Relaxed structures: InGaO3

One point defect at a time was put into InGaO3: In-on-Ga antisite; O interstitial; Ga interstitial. The perfect cell has 40 atoms. Its lattice was held, and the atoms relaxed.

A neutral In-on-Ga antisite in InGaO3 (R-3), 40-atom cell, relaxed in PBEsol (VASP):
{"group": "R3", "cell": {"a": 10.484, "c": 14.116}, "sites": [["Ga", "3a", 0, 0, 0.8513], ["Ga", "9b", 0.1666, 0.3338, 0.482], ["Ga", "9b", 0.1684, 0.8297, 0.1841], ["In", "3a", 0, 0, 0.1444], ["In", "3a", 0, 0, 0.3629], ["In", "3a", 0, 0, 0.6382], ["In", "9b", 0.0047, 0.5012, 0.3607], ["In", "9b", 0.1666, 0.832, 0.9704], ["O", "9b", 0.0123, 0.6543, 0.2446], ["O", "9b", 0.0125, 0.1892, 0.5784], ["O", "9b", 0.018, 0.1637, 0.2494], ["O", "9b", 0.0226, 0.3439, 0.0896], ["O", "9b", 0.0247, 0.8315, 0.0853], ["O", "9b", 0.1548, 0.141, 0.7549], ["O", "9b", 0.1561, 0.6764, 0.0889], ["O", "9b", 0.1777, 0.0233, 0.9128]]}

A neutral Ga interstitial in InGaO3 (R-3), 40-atom cell, relaxed in PBEsol (VASP):
{"group": "R3", "cell": {"a": 10.484, "c": 14.116}, "sites": [["Ga", "3a", 0, 0, 0.3639], ["Ga", "3a", 0, 0, 0.6136], ["Ga", "3a", 0, 0, 0.7954], ["Ga", "9b", 0.0008, 0.5048, 0.3495], ["Ga", "9b", 0.1686, 0.8276, 0.985], ["In", "3a", 0, 0, 0.1606], ["In", "3a", 0, 0, 0.9632], ["In", "9b", 0.0018, 0.4986, 0.8631], ["In", "9b", 0.17, 0.3409, 0.4723], ["O", "9b", 0.0018, 0.1555, 0.7234], ["O", "9b", 0.0076, 0.1754, 0.0733], ["O", "9b", 0.0084, 0.6891, 0.085], ["O", "9b", 0.0245, 0.8447, 0.5788], ["O", "9b", 0.0254, 0.3551, 0.5839], ["O", "9b", 0.1356, 0.6773, 0.5933], ["O", "9b", 0.1493, 0.1475, 0.2655], ["O", "9b", 0.1745, 0.4837, 0.082]]}
